Relaxed structures: WSSe

One point defect at a time was put into WSSe: S vacancy; W vacancy. The perfect cell has 24 atoms. Its lattice was held, and the atoms relaxed.

A neutral S vacancy in WSSe (Pnma), 24-atom cell, relaxed in r2SCAN+D3(BJ):
23
Lattice="0 3.2309 5.5849 0 -3.2309 5.5849 12.8875 0 0" pbc="T T T"
Se 1.504 -0.808 2.237
S 4.732 -0.808 2.242
W 9.676 -0.808 2.421
W 3.211 0.808 3.169
Se 11.375 0.801 3.347
S 8.176 0.84 3.361
S 1.702 -2.423 5.034
Se 4.927 -2.424 5.028
S 1.702 0.808 5.034
Se 4.927 0.808 5.028
W 9.664 -2.371 5.241
W 9.664 0.756 5.241
W 3.222 -0.808 5.962
W 3.22 2.423 5.963
Se 7.931 -0.808 6.142
Se 7.98 2.423 6.109
S 11.174 2.423 6.146
Se 1.503 -0.808 7.817
S 4.732 -0.808 7.826
W 9.674 -0.808 7.938
W 3.211 0.807 8.754
S 8.176 0.776 8.946
Se 11.375 0.814 8.932

A neutral S vacancy in WSSe (Pnma), 24-atom cell, relaxed in rVV10:
23
Lattice="0 3.2814 5.6704 0 -3.2814 5.6704 12.9875 0 0" pbc="T T T"
Se 1.491 -0.82 2.26
S 4.776 -0.82 2.265
W 9.756 -0.82 2.47
W 3.233 0.821 3.206
Se 11.489 0.815 3.412
S 8.235 0.852 3.424
S 1.702 -2.461 5.1
Se 4.985 -2.462 5.094
S 1.702 0.82 5.1
Se 4.985 0.821 5.094
W 9.743 -2.403 5.337
W 9.743 0.762 5.337
W 3.244 -0.82 6.042
W 3.242 2.461 6.043
Se 7.967 -0.82 6.248
Se 8.025 2.461 6.215
S 11.274 2.461 6.251
Se 1.489 -0.82 7.925
S 4.776 -0.82 7.935
W 9.753 -0.82 8.065
W 3.233 0.82 8.877
S 8.235 0.789 9.094
Se 11.489 0.826 9.082

A neutral W vacancy in WSSe (Pnma), 24-atom cell, relaxed in r2SCAN+D3(BJ):
23
Lattice="0 3.2309 5.5849 0 -3.2309 5.5849 12.8875 0 0" pbc="T T T"
Se 1.502 -0.812 2.185
S 4.724 -0.808 2.198
W 9.667 -0.712 2.465
W 3.205 0.808 3.123
Se 11.573 0.808 3.082
S 8.443 0.808 3.724
S 1.695 -2.423 4.988
Se 4.919 -2.423 4.976
S 1.697 0.808 4.988
Se 4.93 0.808 4.982
W 9.737 -2.423 5.289
W 3.218 -0.806 5.914
W 3.218 2.422 5.914
S 11.038 -0.728 6.059
S 11.038 2.344 6.059
Se 7.856 -1.057 6.35
Se 7.856 2.673 6.35
Se 1.502 -0.803 7.77
S 4.724 -0.807 7.783
W 9.667 -0.903 8.05
W 3.206 0.808 8.707
Se 11.352 0.808 8.913
S 8.224 0.808 8.975

A neutral W vacancy in WSSe (Pnma), 24-atom cell, relaxed in rVV10:
23
Lattice="0 3.2814 5.6704 0 -3.2814 5.6704 12.9875 0 0" pbc="T T T"
Se 1.494 -0.825 2.195
S 4.772 -0.822 2.209
W 9.731 -0.726 2.526
W 3.233 0.82 3.148
Se 11.673 0.82 3.166
S 8.487 0.82 3.797
S 1.701 -2.461 5.042
Se 4.982 -2.461 5.029
S 1.704 0.82 5.041
Se 4.994 0.82 5.034
W 9.811 -2.461 5.4
W 3.246 -0.819 5.982
W 3.246 2.459 5.982
S 11.137 -0.746 6.185
S 11.137 2.387 6.185
Se 7.904 -1.033 6.458
Se 7.904 2.674 6.458
Se 1.494 -0.816 7.865
S 4.772 -0.819 7.879
W 9.731 -0.915 8.197
W 3.233 0.82 8.818
S 8.272 0.82 9.144
Se 11.454 0.82 9.076
